Relaxed structures: Nb3Ge2

One point defect at a time was put into Nb3Ge2: Nb-on-Ge antisite; Nb vacancy (4-fold site); Ge-on-Nb antisite (6-fold site). The perfect cell has 30 atoms. Its lattice was held, and the atoms relaxed.

A neutral Nb-on-Ge antisite in Nb3Ge2 (P4/mbm), 30-atom cell, relaxed in r2SCAN:
{"group": "Amm2", "cell": {"a": 10.693, "b": 9.689, "c": 9.689}, "sites": [["Ge", "2a", 0, 0, 0.1294], ["Ge", "4c", 0.3281, 0, 0.8686], ["Ge", "4c", 0.3337, 0, 0.1326], ["Ge", "4d", 0, 0.1331, 0.5011], ["Ge", "8f", 0.337, 0.1321, 0.4973], ["Nb", "2a", 0, 0, 0.8541], ["Nb", "2b", 0.5, 0, 0.3291], ["Nb", "2b", 0.5, 0, 0.6703], ["Nb", "4c", 0.1675, 0, 0.3299], ["Nb", "4c", 0.1739, 0, 0.6598], ["Nb", "4d", 0, 0.2491, 0.2537], ["Nb", "4e", 0.5, 0.1659, 0.9979], ["Nb", "8f", 0.1688, 0.172, 0.0119], ["Nb", "8f", 0.3343, 0.2492, 0.7483]]}

A neutral Nb-on-Ge antisite in Nb3Ge2 (P4/mbm), 30-atom cell, relaxed in PBEsol:
{"group": "Amm2", "cell": {"a": 10.573, "b": 9.645, "c": 9.645}, "sites": [["Ge", "2a", 0, 0, 0.1298], ["Ge", "4c", 0.3275, 0, 0.8678], ["Ge", "4c", 0.334, 0, 0.1332], ["Ge", "4d", 0, 0.1336, 0.5003], ["Ge", "8f", 0.3369, 0.1326, 0.4974], ["Nb", "2a", 0, 0, 0.8553], ["Nb", "2b", 0.5, 0, 0.33], ["Nb", "2b", 0.5, 0, 0.6699], ["Nb", "4c", 0.1675, 0, 0.3301], ["Nb", "4c", 0.1729, 0, 0.6591], ["Nb", "4d", 0, 0.2496, 0.2533], ["Nb", "4e", 0.5, 0.1651, 0.9975], ["Nb", "8f", 0.1686, 0.1713, 0.0122], ["Nb", "8f", 0.3342, 0.2491, 0.7484]]}

A neutral Nb vacancy (4-fold site) in Nb3Ge2 (P4/mbm), 30-atom cell, relaxed in r2SCAN:
{"group": "P4/m", "cell": {"a": 6.851, "c": 10.693}, "sites": [["Ge", "4j", 0.1191, 0.3492, 0], ["Ge", "8l", 0.1304, 0.3663, 0.3318], ["Nb", "1c", 0.5, 0.5, 0], ["Nb", "2g", 0, 0, 0.3384], ["Nb", "2h", 0.5, 0.5, 0.3315], ["Nb", "4k", 0.1707, 0.6686, 0.5], ["Nb", "8l", 0.1738, 0.6624, 0.1659]]}

A neutral Nb vacancy (4-fold site) in Nb3Ge2 (P4/mbm), 30-atom cell, relaxed in PBEsol:
{"group": "P4/m", "cell": {"a": 6.82, "c": 10.573}, "sites": [["Ge", "4j", 0.119, 0.3477, 0], ["Ge", "8l", 0.1307, 0.3655, 0.3318], ["Nb", "1c", 0.5, 0.5, 0], ["Nb", "2g", 0, 0, 0.3382], ["Nb", "2h", 0.5, 0.5, 0.3325], ["Nb", "4k", 0.1701, 0.668, 0.5], ["Nb", "8l", 0.174, 0.6612, 0.166]]}

A neutral Ge-on-Nb antisite (6-fold site) in Nb3Ge2 (P4/mbm), 30-atom cell, relaxed in r2SCAN:
30
Lattice="6.8509 0 0 0 6.8509 0 0 0 10.6934" pbc="T T T"
Ge 0.943 2.542 0.033
Ge 2.492 5.882 0.053
Nb 2.362 1.193 1.782
Nb 5.677 2.259 1.782
Ge 0.682 5.007 1.782
Nb 4.584 5.701 1.782
Ge 0.943 2.542 3.531
Ge 2.492 5.882 3.511
Nb 0.008 0.009 3.631
Ge 4.334 0.875 3.59
Nb 3.435 3.407 3.578
Ge 5.928 4.311 3.635
Nb 2.272 1.141 5.349
Nb 5.727 2.235 5.35
Nb 1.193 4.542 5.407
Nb 4.578 5.69 5.375
Ge 4.34 0.913 7.128
Ge 0.918 2.48 7.128
Nb 3.431 3.42 7.128
Ge 5.952 4.306 7.128
Ge 2.53 5.959 7.128
Nb 0.001 6.829 7.128
Nb 1.193 4.542 8.85
Nb 2.272 1.141 8.908
Nb 5.727 2.235 8.906
Nb 4.578 5.69 8.881
Nb 0.008 0.009 10.626
Ge 5.928 4.311 10.622
Ge 4.334 0.875 10.667
Nb 3.435 3.407 10.679

A neutral Ge-on-Nb antisite (6-fold site) in Nb3Ge2 (P4/mbm), 30-atom cell, relaxed in PBEsol:
30
Lattice="6.8201 0 0 0 6.8201 0 0 0 10.5732" pbc="T T T"
Ge 0.93 2.52 0.035
Ge 2.49 5.869 0.033
Nb 2.349 1.166 1.762
Nb 5.648 2.252 1.762
Ge 0.787 4.877 1.762
Nb 4.571 5.692 1.762
Ge 0.93 2.52 3.488
Nb 3.405 3.397 3.526
Ge 2.49 5.869 3.49
Ge 4.319 0.885 3.552
Ge 5.889 4.299 3.587
Nb 0.008 6.816 3.564
Nb 2.265 1.135 5.286
Nb 5.701 2.238 5.288
Nb 1.176 4.522 5.34
Nb 4.55 5.679 5.314
Ge 4.318 0.918 7.048
Ge 0.912 2.469 7.048
Nb 3.41 3.409 7.048
Ge 5.915 4.295 7.048
Ge 2.509 5.93 7.048
Nb 6.817 6.802 7.048
Nb 2.265 1.135 8.81
Nb 5.701 2.238 8.809
Nb 1.176 4.522 8.756
Nb 4.55 5.679 8.783
Ge 4.319 0.885 10.545
Ge 5.889 4.299 10.51
Nb 0.008 6.816 10.532
Nb 3.405 3.397 10.57
